Relaxed structures: YLuN2

In YLuN2, every Lu atom was replaced by Sc or La. Each began in the structure of YLuN2, and the atoms and the lattice relaxed within its symmetry.

YScN2 (P4/mmm), relaxed in LDA (GPAW):
{"group": "P4/mmm", "cell": {"a": 3.281, "c": 4.627}, "sites": [["N", "1b", 0, 0, 0.5], ["N", "1c", 0.5, 0.5, 0], ["Sc", "1d", 0.5, 0.5, 0.5], ["Y", "1a", 0, 0, 0]]}

YLaN2 (P4/mmm), unstable to distortion according to a learned potential, relaxed in LDA (GPAW):
{"group": "P4/mmm", "cell": {"a": 3.556, "c": 5.036}, "sites": [["La", "1d", 0.5, 0.5, 0.5], ["N", "1b", 0, 0, 0.5], ["N", "1c", 0.5, 0.5, 0], ["Y", "1a", 0, 0, 0]]}

YLaN2 (P4/mmm), held on the lattice of YLuN2, relaxed in LDA (GPAW):
{"group": "P4/mmm", "cell": {"a": 3.35, "c": 4.736}, "sites": [["La", "1d", 0.5, 0.5, 0.5], ["N", "1b", 0, 0, 0.5], ["N", "1c", 0.5, 0.5, 0], ["Y", "1a", 0, 0, 0]]}
